Trigonal InSbSe2 from first principles

This crystal was derived from AuSbSe2 (P3m1; itself made from ZnTe by substitution) by replacing Au by In.

Method
Quantum ESPRESSO relaxed the cell in PBE, with GBRV 1.5 ultrasoft PBE pseudopotentials, cutoffs of 50 Ry for the orbitals and 400 Ry for the density, and Gaussian smearing of 0.1 eV. That geometry also served for the hybrid B3PW91 (PySCF).

Computing times, on virtual CPUs of a shared server
Method | k-points | One run
PBE (Quantum ESPRESSO) | 9×9×6 | 1.7 min on 6 CPUs
B3PW91 (PySCF) | 5×5×3 | not given
One run is the wall time to compute the 4-atom cell from scratch, at fixed geometry with those k-points, plus any analysis of its bands, orbitals and charges, which differs between methods.

The cell's proportions changed by 28% as it relaxed. A machine-learned potential finds that this structure, once disturbed, distorts and gains at least 145 meV per atom. The B3PW91 k-mesh misses a band edge, which was reached by a step of 0.25 eV along the PBE bands.

Structure
data_InSbSe2
_symmetry_space_group_name_H-M 'P3m1'
_symmetry_Int_Tables_number 156
_cell_length_a 4.798
_cell_length_b 4.798
_cell_length_c 8.188
_cell_angle_alpha 90
_cell_angle_beta 90
_cell_angle_gamma 120
loop_
_atom_site_label
_atom_site_fract_x
_atom_site_fract_y
_atom_site_fract_z
Se1 0.3333 0.6667 0.3243
Se2 0.6667 0.3333 0.9402
Sb1 0.3333 0.6667 0.0093
In1 0.6667 0.3333 0.4761

In has 3 Se at 3.04 Å; Sb has 4 Se at 2.58 to 2.83 Å.

Properties
Property | PBE | B3PW91
Band gap (eV) | 0.91 | 1.74
Formation energy (eV/atom) | −0.166 | n/a
Volume per atom (Å³) | 40.82 | n/a

In PBE the gap is indirect; the valence edge is mainly Se p and In s; the conduction edge is mainly Sb p and Se p. The machine-learned potential PET-OMAD-S has no result, as it relaxes the crystal to another structure.